Relaxed structures: LaAg2Al2

Biaxial strain was applied to LaAg2Al2 in the (110) plane. Positive strain is tensile. Indices refer to the conventional cell of the ordered crystal (I4/mmm). The atoms and the rest of the lattice relaxed, so that the only stress is the imposed one.

LaAg2Al2 (I4/mmm), relaxed in SCAN+rVV10 (VASP):
{"group": "I4/mmm", "cell": {"a": 4.51, "c": 10.283}, "sites": [["Ag", "4d", 0, 0.5, 0.25], ["Al", "4e", 0, 0, 0.3749], ["La", "2a", 0, 0, 0]]}

LaAg2Al2 (I4/mmm), relaxed in HSE06 (our DFT code):
{"group": "I4/mmm", "cell": {"a": 4.564, "c": 10.387}, "sites": [["Ag", "4d", 0, 0.5, 0.25], ["Al", "4e", 0, 0, 0.3771], ["La", "2a", 0, 0, 0]]}

LaAg2Al2 (I4/mmm), -1.5% biaxial strain in the (110) plane, relaxed in r2SCAN (our DFT code):
{"group": "Fmmm", "cell": {"a": 6.315, "b": 6.524, "c": 10.312}, "sites": [["Ag", "8f", 0.25, 0.25, 0.25], ["Al", "8i", 0, 0, 0.3766], ["La", "4a", 0, 0, 0]]}

LaAg2Al2 (I4/mmm), -1.5% biaxial strain in the (110) plane, relaxed in PBEsol (our DFT code):
{"group": "Fmmm", "cell": {"a": 6.246, "b": 6.457, "c": 10.238}, "sites": [["Ag", "8f", 0.25, 0.25, 0.25], ["Al", "8i", 0, 0, 0.3764], ["La", "4a", 0, 0, 0]]}

LaAg2Al2 (I4/mmm), -1.5% biaxial strain in the (110) plane, relaxed in LDA (VASP):
{"group": "Fmmm", "cell": {"a": 6.201, "b": 6.414, "c": 10.113}, "sites": [["Ag", "8f", 0.25, 0.25, 0.25], ["Al", "8i", 0, 0, 0.3758], ["La", "4a", 0, 0, 0]]}

LaAg2Al2 (I4/mmm), -1.5% biaxial strain in the (110) plane, relaxed in r2SCAN+SOC (our DFT code):
{"group": "Fmmm", "cell": {"a": 6.31, "b": 6.519, "c": 10.318}, "sites": [["Ag", "8f", 0.25, 0.25, 0.25], ["Al", "8i", 0, 0, 0.3766], ["La", "4a", 0, 0, 0]]}

LaAg2Al2 (I4/mmm), -1.5% biaxial strain in the (110) plane, relaxed in SCAN+rVV10 (VASP):
{"group": "Fmmm", "cell": {"a": 6.283, "b": 6.493, "c": 10.129}, "sites": [["Ag", "8f", 0.25, 0.25, 0.25], ["Al", "8i", 0, 0, 0.3741], ["La", "4a", 0, 0, 0]]}

LaAg2Al2 (I4/mmm), -1.5% biaxial strain in the (110) plane, relaxed in HSE06 (our DFT code):
{"group": "Fmmm", "cell": {"a": 6.357, "b": 6.551, "c": 10.235}, "sites": [["Ag", "8f", 0.25, 0.25, 0.25], ["Al", "8i", 0, 0, 0.3764], ["La", "4a", 0, 0, 0]]}

LaAg2Al2 (I4/mmm), -0.75% biaxial strain in the (110) plane, relaxed in r2SCAN (our DFT code):
{"group": "Fmmm", "cell": {"a": 6.363, "b": 6.465, "c": 10.39}, "sites": [["Ag", "8f", 0.25, 0.25, 0.25], ["Al", "8i", 0, 0, 0.3771], ["La", "4a", 0, 0, 0]]}

LaAg2Al2 (I4/mmm), -0.75% biaxial strain in the (110) plane, relaxed in PBEsol (our DFT code):
{"group": "Fmmm", "cell": {"a": 6.293, "b": 6.398, "c": 10.316}, "sites": [["Ag", "8f", 0.25, 0.25, 0.25], ["Al", "8i", 0, 0, 0.3768], ["La", "4a", 0, 0, 0]]}

LaAg2Al2 (I4/mmm), -0.75% biaxial strain in the (110) plane, relaxed in LDA (VASP):
{"group": "Fmmm", "cell": {"a": 6.248, "b": 6.353, "c": 10.19}, "sites": [["Ag", "8f", 0.25, 0.25, 0.25], ["Al", "8i", 0, 0, 0.3762], ["La", "4a", 0, 0, 0]]}

LaAg2Al2 (I4/mmm), -0.75% biaxial strain in the (110) plane, relaxed in r2SCAN+SOC (our DFT code):
{"group": "Fmmm", "cell": {"a": 6.358, "b": 6.461, "c": 10.396}, "sites": [["Ag", "8f", 0.25, 0.25, 0.25], ["Al", "8i", 0, 0, 0.377], ["La", "4a", 0, 0, 0]]}

LaAg2Al2 (I4/mmm), -0.75% biaxial strain in the (110) plane, relaxed in SCAN+rVV10 (VASP):
{"group": "Fmmm", "cell": {"a": 6.331, "b": 6.434, "c": 10.206}, "sites": [["Ag", "8f", 0.25, 0.25, 0.25], ["Al", "8i", 0, 0, 0.3745], ["La", "4a", 0, 0, 0]]}

LaAg2Al2 (I4/mmm), -0.75% biaxial strain in the (110) plane, relaxed in HSE06 (our DFT code):
{"group": "Fmmm", "cell": {"a": 6.405, "b": 6.501, "c": 10.313}, "sites": [["Ag", "8f", 0.25, 0.25, 0.25], ["Al", "8i", 0, 0, 0.3768], ["La", "4a", 0, 0, 0]]}

LaAg2Al2 (I4/mmm), +0.75% biaxial strain in the (110) plane, relaxed in r2SCAN (our DFT code):
{"group": "Fmmm", "cell": {"a": 6.359, "b": 6.459, "c": 10.547}, "sites": [["Ag", "8f", 0.25, 0.25, 0.25], ["Al", "8i", 0, 0, 0.3777], ["La", "4a", 0, 0, 0]]}

LaAg2Al2 (I4/mmm), +0.75% biaxial strain in the (110) plane, relaxed in PBEsol (our DFT code):
{"group": "Fmmm", "cell": {"a": 6.287, "b": 6.389, "c": 10.472}, "sites": [["Ag", "8f", 0.25, 0.25, 0.25], ["Al", "8i", 0, 0, 0.3775], ["La", "4a", 0, 0, 0]]}

LaAg2Al2 (I4/mmm), +0.75% biaxial strain in the (110) plane, relaxed in LDA (VASP):
{"group": "Fmmm", "cell": {"a": 6.24, "b": 6.343, "c": 10.344}, "sites": [["Ag", "8f", 0.25, 0.25, 0.25], ["Al", "8i", 0, 0, 0.3768], ["La", "4a", 0, 0, 0]]}

LaAg2Al2 (I4/mmm), +0.75% biaxial strain in the (110) plane, relaxed in r2SCAN+SOC (our DFT code):
{"group": "Fmmm", "cell": {"a": 6.355, "b": 6.454, "c": 10.553}, "sites": [["Ag", "8f", 0.25, 0.25, 0.25], ["Al", "8i", 0, 0, 0.3777], ["La", "4a", 0, 0, 0]]}

LaAg2Al2 (I4/mmm), +0.75% biaxial strain in the (110) plane, relaxed in SCAN+rVV10 (VASP):
{"group": "Fmmm", "cell": {"a": 6.325, "b": 6.426, "c": 10.36}, "sites": [["Ag", "8f", 0.25, 0.25, 0.25], ["Al", "8i", 0, 0, 0.3751], ["La", "4a", 0, 0, 0]]}

LaAg2Al2 (I4/mmm), +0.75% biaxial strain in the (110) plane, relaxed in HSE06 (our DFT code):
{"group": "Fmmm", "cell": {"a": 6.407, "b": 6.502, "c": 10.469}, "sites": [["Ag", "8f", 0.25, 0.25, 0.25], ["Al", "8i", 0, 0, 0.3776], ["La", "4a", 0, 0, 0]]}

LaAg2Al2 (I4/mmm), +1.5% biaxial strain in the (110) plane, relaxed in r2SCAN (our DFT code):
{"group": "Fmmm", "cell": {"a": 6.313, "b": 6.507, "c": 10.626}, "sites": [["Ag", "8f", 0.25, 0.25, 0.25], ["Al", "8i", 0, 0, 0.3779], ["La", "4a", 0, 0, 0]]}

LaAg2Al2 (I4/mmm), +1.5% biaxial strain in the (110) plane, relaxed in PBEsol (our DFT code):
{"group": "Fmmm", "cell": {"a": 6.238, "b": 6.436, "c": 10.55}, "sites": [["Ag", "8f", 0.25, 0.25, 0.25], ["Al", "8i", 0, 0, 0.3777], ["La", "4a", 0, 0, 0]]}

LaAg2Al2 (I4/mmm), +1.5% biaxial strain in the (110) plane, relaxed in LDA (VASP):
{"group": "Fmmm", "cell": {"a": 6.189, "b": 6.39, "c": 10.421}, "sites": [["Ag", "8f", 0.25, 0.25, 0.25], ["Al", "8i", 0, 0, 0.377], ["La", "4a", 0, 0, 0]]}

LaAg2Al2 (I4/mmm), +1.5% biaxial strain in the (110) plane, relaxed in r2SCAN+SOC (our DFT code):
{"group": "Fmmm", "cell": {"a": 6.308, "b": 6.502, "c": 10.632}, "sites": [["Ag", "8f", 0.25, 0.25, 0.25], ["Al", "8i", 0, 0, 0.3779], ["La", "4a", 0, 0, 0]]}

LaAg2Al2 (I4/mmm), +1.5% biaxial strain in the (110) plane, relaxed in SCAN+rVV10 (VASP):
{"group": "Fmmm", "cell": {"a": 6.275, "b": 6.474, "c": 10.437}, "sites": [["Ag", "8f", 0.25, 0.25, 0.25], ["Al", "8i", 0, 0, 0.3752], ["La", "4a", 0, 0, 0]]}

LaAg2Al2 (I4/mmm), +1.5% biaxial strain in the (110) plane, relaxed in HSE06 (our DFT code):
{"group": "Fmmm", "cell": {"a": 6.357, "b": 6.55, "c": 10.547}, "sites": [["Ag", "8f", 0.25, 0.25, 0.25], ["Al", "8i", 0, 0, 0.378], ["La", "4a", 0, 0, 0]]}

LaAg2Al2 (I4/mmm), +1.5% biaxial strain in the (110) plane, other dimensions held, relaxed in r2SCAN (our DFT code):
{"group": "Fmmm", "cell": {"a": 6.411, "b": 6.507, "c": 10.626}, "sites": [["Ag", "8f", 0.25, 0.25, 0.25], ["Al", "8i", 0, 0, 0.3775], ["La", "4a", 0, 0, 0]]}

LaAg2Al2 (I4/mmm), +1.5% biaxial strain in the (110) plane, other dimensions held, relaxed in PBEsol (our DFT code):
{"group": "Fmmm", "cell": {"a": 6.341, "b": 6.436, "c": 10.55}, "sites": [["Ag", "8f", 0.25, 0.25, 0.25], ["Al", "8i", 0, 0, 0.3771], ["La", "4a", 0, 0, 0]]}

LaAg2Al2 (I4/mmm), +1.5% biaxial strain in the (110) plane, other dimensions held, relaxed in LDA (VASP):
{"group": "Fmmm", "cell": {"a": 6.295, "b": 6.39, "c": 10.421}, "sites": [["Ag", "8f", 0.25, 0.25, 0.25], ["Al", "8i", 0, 0, 0.3764], ["La", "4a", 0, 0, 0]]}

LaAg2Al2 (I4/mmm), +1.5% biaxial strain in the (110) plane, other dimensions held, relaxed in r2SCAN+SOC (our DFT code):
{"group": "Fmmm", "cell": {"a": 6.406, "b": 6.502, "c": 10.632}, "sites": [["Ag", "8f", 0.25, 0.25, 0.25], ["Al", "8i", 0, 0, 0.3774], ["La", "4a", 0, 0, 0]]}

LaAg2Al2 (I4/mmm), +1.5% biaxial strain in the (110) plane, other dimensions held, relaxed in SCAN+rVV10 (VASP):
{"group": "Fmmm", "cell": {"a": 6.378, "b": 6.474, "c": 10.437}, "sites": [["Ag", "8f", 0.25, 0.25, 0.25], ["Al", "8i", 0, 0, 0.3747], ["La", "4a", 0, 0, 0]]}

LaAg2Al2 (I4/mmm), +1.5% biaxial strain in the (110) plane, other dimensions held, relaxed in HSE06 (our DFT code):
{"group": "Fmmm", "cell": {"a": 6.454, "b": 6.55, "c": 10.547}, "sites": [["Ag", "8f", 0.25, 0.25, 0.25], ["Al", "8i", 0, 0, 0.3774], ["La", "4a", 0, 0, 0]]}
